Computed properties of Ru4Co4Ni3Rh (Fmm2)

This crystal was built from RuCoNi (Pmm2; itself made from Ni by substitution) by replacing 25% of the Ni by Rh in an ordered pattern.

Structure relaxed by PBEsol in the program VASP. Relaxed separately: the machine-learned potential MACE-MPA-0.

Computing times, on virtual CPUs of a shared Intel Xeon server
Method | k-points | One run
PBEsol (VASP) | 8×8×8 | not given
MACE-MPA-0 | n/a | under 1 s on 1 CPU
PBEsol+DMFT (w2dynamics) | 8×8×8 | 30 min on 16 CPUs
One run is the wall time to compute the 12-atom cell from scratch, at fixed geometry with those k-points, plus any analysis of its bands, orbitals and charges, which differs between methods. DMFT's k-points and times are for primitive cells, which can have fewer atoms, and one run covers its bands and all the iterations of its loop.

The density of states is a broadened average over interpolated bands, and can be 20% or more from the value at the Fermi level itself. The spins were started parallel, and another order may lie lower.

Property | Method and value
Formation energy (eV/atom) | PBEsol gives 0.116, MACE-MPA-0 gives 0.118
Spin moment per atom (μB) | PBEsol gives 0.61
Volume per atom (Å³) | PBEsol gives 11.76, MACE-MPA-0 gives 12.45
Bulk modulus (GPa) | MACE-MPA-0 gives 236
Density of states within 0.4 eV of E_F (states/eV per atom) | PBEsol gives 1.33

It has no band gap in PBEsol, and the states at the Fermi level are mainly Co d, Ru d and Ni d. Dynamical mean-field theory (PBEsol+DMFT in w2dynamics; U = 7.3 eV and J = 0.88 eV on Co d; U = 8.5 eV and J = 0.93 eV on Ni d; U = 4.5 eV and J = 0.67 eV on Rh d; U = 4.7 eV and J = 0.62 eV on Ru d) describes the paramagnet at 600 K. Such results depend on U and J. The paramagnet is a Fermi liquid. It has a mass enhancement of 1.9 and unscreened d moments of up to 0.9 μB.

At 0 K, MACE-MPA-0 finds no imaginary vibration in a supercell of 48 atoms. In PBEsol it is unstable against its elements.

data_Ru4Co4Ni3Rh
_symmetry_space_group_name_H-M 'Fmm2'
_symmetry_Int_Tables_number 42
_cell_length_a 5.155
_cell_length_b 7.214
_cell_length_c 15.182
_cell_angle_alpha 90
_cell_angle_beta 90
_cell_angle_gamma 90
loop_
_atom_site_label
_atom_site_fract_x
_atom_site_fract_y
_atom_site_fract_z
Co1 0.25 0.25 0.0061
Co2 0 0 0.5806
Co3 0 0 0.0844
Rh1 0 0 0.7438
Ni1 0 0 0.2445
Ni2 0.25 0.25 0.1625
Ru1 0 0 0.9232
Ru2 0 0 0.418
Ru3 0.25 0.25 0.3342